Cubic FeMn2O4 from first principles

This crystal was built from FeCr2O4 (I41/amd) by replacing Cr by Mn.

Method
The geometry is from PBEsol (VASP, 520 eV cutoff) under symmetry constraints. Values from the machine-learned potential PET-OMat-S follow a separate relaxation.

Computing times, on virtual CPUs of a shared server
Method | k-points | Work | Runs | Total CPU time
PBEsol (VASP) | 8×8×8 | 5 cells of 14 atoms, relaxed | 40 | 5.9 h
revTPSS (VASP) | 8×8×8 | 5 cells of 14 atoms, relaxed | 18 | 19 h
PET-OMat-S | n/a | 5 cells of 14 atoms, relaxed, some with phonons and elastic constants | 61 | 0.3 min
This crystal was computed as one of a series. A total includes any relaxation, mostly from another method's geometry, and further runs for band edges, spin states, other properties or references, whose cells and meshes can differ.

A machine-learned potential finds that this structure, once disturbed, distorts and gains at least 16 meV per atom. PBEsol often misses the gap of magnetic compounds like this one. The formation energy's elemental references include antiferromagnetic fcc Mn. The density of states is a broadened average over interpolated bands, and can be 20% or more from the value at the Fermi level itself. Bulk FeMn2O4 was computed with one antiparallel order, which can lower its symmetry. At its relaxed geometry under PBEsol, the parallel order ends about 305 meV per magnetic atom higher, and no other order was tried.

Properties
Property | Method and value
Formation energy (eV/atom) | PBEsol gives −1.564
Spin moment per atom (μB) | PBEsol gives 0.57
Volume per atom (Å³) | PBEsol gives 10.33, PET-OMat-S gives 11.62
Density of states within 0.4 eV of E_F (states/eV per atom) | PBEsol gives 0.47

It has no band gap in PBEsol, and the states at the Fermi level are mainly Mn d, O p and Fe d.

Experiment
A sample of this composition has been made, with a cell that fits I41/amd (Nepal et al., 2018).

Stability
At 0 K, PET-OMat-S finds it unstable, with imaginary vibration at the zone centre (down to 136i cm⁻¹).

Structure
The crystal is cubic (Fd-3m). Its primitive cell in extended XYZ format, in Å:
14
Lattice="-2.9457 2.9457 4.1659 2.9457 -2.9457 4.1659 2.9457 2.9457 -4.1659" pbc="T T T"
O 4.325 0 1.108
O 1.379 0 5.141
O 0 1.379 3.19
O 2.946 1.566 -0.975
O 2.946 -1.379 3.058
O 2.946 1.379 3.058
O 1.566 2.946 0.975
O 1.566 0 1.108
Mn 2.946 1.473 1.041
Mn 0 1.473 5.207
Mn 1.473 2.946 -1.041
Mn 1.473 0 3.124
Fe 0 0 0
Fe 0 2.946 2.083